Relaxed structures: InGa3P4

In InGa3P4, every P atom was replaced by N or As. Each began in the structure of InGa3P4, and the atoms and the lattice relaxed within its symmetry.

InGa3P4 (Pm), relaxed in LDA (GPAW):
{"group": "Pm", "cell": {"a": 6.424, "b": 3.894, "c": 6.76, "beta": 90.01}, "sites": [["Ga", "1a", 0.0003, 0, 0.1674], ["Ga", "1a", 0.5006, 0, 0.8377], ["Ga", "1b", 0.5002, 0.5, 0.329], ["In", "1b", 0.9981, 0.5, 0.6653], ["P", "1a", 0.135, 0, 0.848], ["P", "1a", 0.6302, 0, 0.1677], ["P", "1b", 0.1312, 0.5, 0.3198], ["P", "1b", 0.6084, 0.5, 0.6652]]}

InGa3N4 (Pm), relaxed in HSE06 (our DFT code):
{"group": "Pm", "cell": {"a": 5.313, "b": 3.263, "c": 5.688, "beta": 90.1}, "sites": [["Ga", "1a", 0.0042, 0, 0.1662], ["Ga", "1a", 0.4991, 0, 0.8396], ["Ga", "1b", 0.5016, 0.5, 0.3276], ["In", "1b", 0.001, 0.5, 0.6648], ["N", "1a", 0.1376, 0, 0.8556], ["N", "1a", 0.6312, 0, 0.1678], ["N", "1b", 0.1326, 0.5, 0.3134], ["N", "1b", 0.5969, 0.5, 0.665]]}

InGa3N4 (Pm), relaxed in LDA (GPAW):
{"group": "Pm", "cell": {"a": 5.316, "b": 3.26, "c": 5.676, "beta": 90.11}, "sites": [["Ga", "1a", 0.0032, 0, 0.1666], ["Ga", "1a", 0.5, 0, 0.8391], ["Ga", "1b", 0.5015, 0.5, 0.3282], ["In", "1b", 0.0005, 0.5, 0.6649], ["N", "1a", 0.1359, 0, 0.852], ["N", "1a", 0.6304, 0, 0.1679], ["N", "1b", 0.1318, 0.5, 0.3162], ["N", "1b", 0.6008, 0.5, 0.6651]]}

InGa3As4 (Pm), relaxed in HSE06 (our DFT code):
{"group": "Pm", "cell": {"a": 6.722, "b": 4.078, "c": 7.082, "beta": 90.0}, "sites": [["As", "1a", 0.1351, 0, 0.8486], ["As", "1a", 0.6303, 0, 0.1675], ["As", "1b", 0.1312, 0.5, 0.3194], ["As", "1b", 0.6077, 0.5, 0.6653], ["Ga", "1a", 0.0009, 0, 0.1671], ["Ga", "1a", 0.5003, 0, 0.8377], ["Ga", "1b", 0.5002, 0.5, 0.3289], ["In", "1b", 0.9984, 0.5, 0.6656]]}

InGa3As4 (Pm), relaxed in LDA (GPAW):
{"group": "Pm", "cell": {"a": 6.655, "b": 4.033, "c": 7.003, "beta": 90.0}, "sites": [["As", "1a", 0.1348, 0, 0.8477], ["As", "1a", 0.6301, 0, 0.1679], ["As", "1b", 0.1311, 0.5, 0.3198], ["As", "1b", 0.6087, 0.5, 0.6653], ["Ga", "1a", 0.0002, 0, 0.1672], ["Ga", "1a", 0.5008, 0, 0.8379], ["Ga", "1b", 0.5001, 0.5, 0.3292], ["In", "1b", 0.9981, 0.5, 0.6651]]}

InGa3As4 (Pm), held on the lattice of InGa3P4, relaxed in HSE06 (our DFT code):
{"group": "Pm", "cell": {"a": 6.472, "b": 3.925, "c": 6.821, "beta": 90.01}, "sites": [["As", "1a", 0.1363, 0, 0.8501], ["As", "1a", 0.6307, 0, 0.1678], ["As", "1b", 0.1322, 0.5, 0.3185], ["As", "1b", 0.6059, 0.5, 0.6643], ["Ga", "1a", 0.502, 0, 0.8381], ["Ga", "1a", 0.9995, 0, 0.1686], ["Ga", "1b", 0.5005, 0.5, 0.328], ["In", "1b", 0.997, 0.5, 0.6647]]}

InGa3As4 (Pm), held on the lattice of InGa3P4, relaxed in PBEsol (our DFT code):
{"group": "Pm", "cell": {"a": 6.444, "b": 3.905, "c": 6.786, "beta": 90.01}, "sites": [["As", "1a", 0.1369, 0, 0.8509], ["As", "1a", 0.6309, 0, 0.1679], ["As", "1b", 0.1325, 0.5, 0.3181], ["As", "1b", 0.6052, 0.5, 0.6638], ["Ga", "1a", 0.5025, 0, 0.8381], ["Ga", "1a", 0.999, 0, 0.1691], ["Ga", "1b", 0.5003, 0.5, 0.3275], ["In", "1b", 0.9966, 0.5, 0.6646]]}

InGa3As4 (Pm), held on the lattice of InGa3P4, relaxed in r2SCAN (our DFT code):
{"group": "Pm", "cell": {"a": 6.468, "b": 3.916, "c": 6.81, "beta": 90.01}, "sites": [["As", "1a", 0.1368, 0, 0.8508], ["As", "1a", 0.6312, 0, 0.1677], ["As", "1b", 0.1326, 0.5, 0.3181], ["As", "1b", 0.6053, 0.5, 0.6641], ["Ga", "1a", 0.5017, 0, 0.8382], ["Ga", "1a", 0.9995, 0, 0.1687], ["Ga", "1b", 0.5003, 0.5, 0.3278], ["In", "1b", 0.9966, 0.5, 0.6646]]}

InGa3As4 (Pm), held on the lattice of InGa3P4, relaxed in LDA (GPAW):
{"group": "Pm", "cell": {"a": 6.424, "b": 3.894, "c": 6.76, "beta": 90.01}, "sites": [["As", "1a", 0.1358, 0, 0.8487], ["As", "1a", 0.6305, 0, 0.1681], ["As", "1b", 0.1319, 0.5, 0.3195], ["As", "1b", 0.6073, 0.5, 0.6643], ["Ga", "1a", 0.5022, 0, 0.838], ["Ga", "1a", 0.9992, 0, 0.1686], ["Ga", "1b", 0.5002, 0.5, 0.3281], ["In", "1b", 0.9968, 0.5, 0.6647]]}
